Relaxed structures: Ba2PdAuAl4

One point defect at a time was put into Ba2PdAuAl4: Ba vacancy (19-fold site); Au vacancy. The perfect cell has 32 atoms. Its lattice was held, and the atoms relaxed.

Ba2PdAuAl4 (Amm2), relaxed in r2SCAN (VASP):
{"group": "Amm2", "cell": {"a": 7.453, "b": 4.303, "c": 12.492}, "sites": [["Al", "4c", 0.1819, 0, 0.2694], ["Al", "4c", 0.3087, 0, 0.6449], ["Au", "2b", 0.5, 0, 0.1862], ["Ba", "2a", 0, 0, 0.9983], ["Ba", "2b", 0.5, 0, 0.915], ["Pd", "2a", 0, 0, 0.7325]]}

Ba2PdAuAl4 (Amm2), relaxed in PBEsol (VASP):
{"group": "Amm2", "cell": {"a": 7.391, "b": 4.273, "c": 12.252}, "sites": [["Al", "4c", 0.1837, 0, 0.2739], ["Al", "4c", 0.3071, 0, 0.6407], ["Au", "2b", 0.5, 0, 0.1843], ["Ba", "2a", 0, 0, 0.0001], ["Ba", "2b", 0.5, 0, 0.913], ["Pd", "2a", 0, 0, 0.7339]]}

A neutral Ba vacancy (19-fold site) in Ba2PdAuAl4 (Amm2), 32-atom cell, relaxed in r2SCAN (VASP):
{"group": "Cmm2", "cell": {"a": 8.605, "b": 14.905, "c": 12.492}, "sites": [["Al", "4e", 0, 0.0951, 0.3597], ["Al", "4e", 0, 0.1614, 0.7355], ["Al", "4e", 0, 0.3434, 0.727], ["Al", "4e", 0, 0.4062, 0.3396], ["Al", "8f", 0.2459, 0.1595, 0.2344], ["Al", "8f", 0.2486, 0.095, 0.8505], ["Au", "2a", 0, 0, 0.8116], ["Au", "2b", 0, 0.5, 0.8239], ["Au", "4d", 0.2495, 0, 0.3122], ["Ba", "2a", 0, 0, 0.0823], ["Ba", "4c", 0.25, 0.25, 0.5037], ["Ba", "4d", 0.2487, 0.5, 0.5827], ["Ba", "4e", 0, 0.2742, 0.009], ["Pd", "4c", 0.25, 0.25, 0.7691], ["Pd", "4e", 0, 0.2491, 0.268]]}

A neutral Ba vacancy (19-fold site) in Ba2PdAuAl4 (Amm2), 32-atom cell, relaxed in PBEsol (VASP):
{"group": "Cmm2", "cell": {"a": 8.546, "b": 14.783, "c": 12.252}, "sites": [["Al", "4e", 0, 0.0952, 0.347], ["Al", "4e", 0, 0.1562, 0.7257], ["Al", "4e", 0, 0.3404, 0.7283], ["Al", "4e", 0, 0.4042, 0.3629], ["Al", "8f", 0.2473, 0.3419, 0.2289], ["Al", "8f", 0.2482, 0.4037, 0.8558], ["Au", "2a", 0, 0, 0.827], ["Au", "2b", 0, 0.5, 0.8141], ["Au", "4d", 0.2498, 0.5, 0.3142], ["Ba", "2b", 0, 0.5, 0.0845], ["Ba", "4c", 0.25, 0.25, 0.5008], ["Ba", "4d", 0.2481, 0, 0.5853], ["Ba", "4e", 0, 0.2313, 0.0064], ["Pd", "4c", 0.25, 0.25, 0.7662], ["Pd", "4e", 0, 0.2513, 0.2661]]}

A neutral Au vacancy in Ba2PdAuAl4 (Amm2), 32-atom cell, relaxed in r2SCAN (VASP):
{"group": "Cmm2", "cell": {"a": 8.605, "b": 14.905, "c": 12.492}, "sites": [["Al", "4e", 0, 0.0954, 0.3554], ["Al", "4e", 0, 0.1602, 0.7329], ["Al", "4e", 0, 0.3421, 0.7367], ["Al", "4e", 0, 0.4046, 0.3494], ["Al", "8f", 0.2495, 0.095, 0.8562], ["Al", "8f", 0.25, 0.159, 0.2303], ["Au", "2a", 0, 0, 0.809], ["Au", "4d", 0.2496, 0.5, 0.3132], ["Ba", "2a", 0, 0, 0.0842], ["Ba", "2b", 0, 0.5, 0.0677], ["Ba", "4c", 0.25, 0.25, 0.5032], ["Ba", "4d", 0.2447, 0.5, 0.5865], ["Ba", "4e", 0, 0.2479, 0.0028], ["Pd", "4c", 0.25, 0.25, 0.7699], ["Pd", "4e", 0, 0.2493, 0.2672]]}

A neutral Au vacancy in Ba2PdAuAl4 (Amm2), 32-atom cell, relaxed in PBEsol (VASP):
{"group": "Cmm2", "cell": {"a": 8.546, "b": 14.783, "c": 12.252}, "sites": [["Al", "4e", 0, 0.0965, 0.3542], ["Al", "4e", 0, 0.1567, 0.7335], ["Al", "4e", 0, 0.3409, 0.7279], ["Al", "4e", 0, 0.4037, 0.3595], ["Al", "8f", 0.2493, 0.1579, 0.2256], ["Al", "8f", 0.2495, 0.0955, 0.8602], ["Au", "2b", 0, 0.5, 0.8115], ["Au", "4d", 0.2493, 0, 0.3153], ["Ba", "2a", 0, 0, 0.0695], ["Ba", "2b", 0, 0.5, 0.0864], ["Ba", "4c", 0.25, 0.25, 0.5013], ["Ba", "4d", 0.2442, 0, 0.5886], ["Ba", "4e", 0, 0.2529, 0.001], ["Pd", "4c", 0.25, 0.25, 0.7684], ["Pd", "4e", 0, 0.2509, 0.2656]]}
